Relaxed structures: Y3MnAl3Si2

In Y3MnAl3Si2, every Si atom was replaced by Ga, Sn or Pb. Each began in the structure of Y3MnAl3Si2, and the atoms and the lattice relaxed within its symmetry.

Y3MnAl3Si2 (P-62m), spin-polarized, relaxed in r2SCAN (VASP):
{"group": "P-62m", "cell": {"a": 6.876, "c": 4.242}, "sites": [["Al", "3g", 0, 0.7628, 0.5], ["Mn", "1a", 0, 0, 0], ["Si", "2d", "1/3", "2/3", 0.5], ["Y", "3f", 0, 0.4174, 0]]}

Y3MnAl3Si2 (P-62m), spin-polarized, relaxed in optPBE-vdW (VASP):
{"group": "P-62m", "cell": {"a": 6.914, "c": 4.216}, "sites": [["Al", "3g", 0, 0.7654, 0.5], ["Mn", "1a", 0, 0, 0], ["Si", "2d", "1/3", "2/3", 0.5], ["Y", "3f", 0, 0.4135, 0]]}

Y3MnAl3Ga2 (P-62m), spin-polarized, relaxed in PBEsol (VASP):
{"group": "P-62m", "cell": {"a": 6.909, "c": 4.233}, "sites": [["Al", "3g", 0, 0.764, 0.5], ["Ga", "2d", "1/3", "2/3", 0.5], ["Mn", "1a", 0, 0, 0], ["Y", "3f", 0, 0.4165, 0]]}

Y3MnAl3Ga2 (P-62m), spin-polarized, relaxed in optPBE-vdW (VASP):
{"group": "P-62m", "cell": {"a": 7.007, "c": 4.281}, "sites": [["Al", "3g", 0, 0.7646, 0.5], ["Ga", "2d", "1/3", "2/3", 0.5], ["Mn", "1a", 0, 0, 0], ["Y", "3f", 0, 0.417, 0]]}

Y3MnAl3Sn2 (P-62m), spin-polarized, relaxed in PBEsol (VASP):
{"group": "P-62m", "cell": {"a": 7.154, "c": 4.287}, "sites": [["Al", "3g", 0, 0.7787, 0.5], ["Mn", "1a", 0, 0, 0], ["Sn", "2d", "1/3", "2/3", 0.5], ["Y", "3f", 0, 0.3949, 0]]}

Y3MnAl3Sn2 (P-62m), spin-polarized, relaxed in optPBE-vdW (VASP):
{"group": "P-62m", "cell": {"a": 7.268, "c": 4.334}, "sites": [["Al", "3g", 0, 0.7798, 0.5], ["Mn", "1a", 0, 0, 0], ["Sn", "2d", "1/3", "2/3", 0.5], ["Y", "3f", 0, 0.3932, 0]]}

Y3MnAl3Pb2 (P-62m), spin-polarized, relaxed in PBEsol (VASP):
{"group": "P-62m", "cell": {"a": 7.255, "c": 4.295}, "sites": [["Al", "3g", 0, 0.7837, 0.5], ["Mn", "1a", 0, 0, 0], ["Pb", "2d", "1/3", "2/3", 0.5], ["Y", "3f", 0, 0.3878, 0]]}

Y3MnAl3Pb2 (P-62m), spin-polarized, relaxed in optPBE-vdW (VASP):
{"group": "P-62m", "cell": {"a": 7.384, "c": 4.342}, "sites": [["Al", "3g", 0, 0.7854, 0.5], ["Mn", "1a", 0, 0, 0], ["Pb", "2d", "1/3", "2/3", 0.5], ["Y", "3f", 0, 0.3849, 0]]}

Y3MnAl3Ga2 (P-62m), held on the lattice of Y3MnAl3Si2, spin-polarized, relaxed in r2SCAN (VASP):
{"group": "P-62m", "cell": {"a": 6.877, "c": 4.242}, "sites": [["Al", "3g", 0, 0.762, 0.5], ["Ga", "2d", "1/3", "2/3", 0.5], ["Mn", "1a", 0, 0, 0], ["Y", "3f", 0, 0.4203, 0]]}

Y3MnAl3Ga2 (P-62m), held on the lattice of Y3MnAl3Si2, spin-polarized, relaxed in PBEsol (VASP):
{"group": "P-62m", "cell": {"a": 6.821, "c": 4.174}, "sites": [["Al", "3g", 0, 0.7635, 0.5], ["Ga", "2d", "1/3", "2/3", 0.5], ["Mn", "1a", 0, 0, 0], ["Y", "3f", 0, 0.4157, 0]]}

Y3MnAl3Ga2 (P-62m), held on the lattice of Y3MnAl3Si2, spin-polarized, relaxed in optPBE-vdW (VASP):
{"group": "P-62m", "cell": {"a": 6.914, "c": 4.216}, "sites": [["Al", "3g", 0, 0.7641, 0.5], ["Ga", "2d", "1/3", "2/3", 0.5], ["Mn", "1a", 0, 0, 0], ["Y", "3f", 0, 0.4162, 0]]}
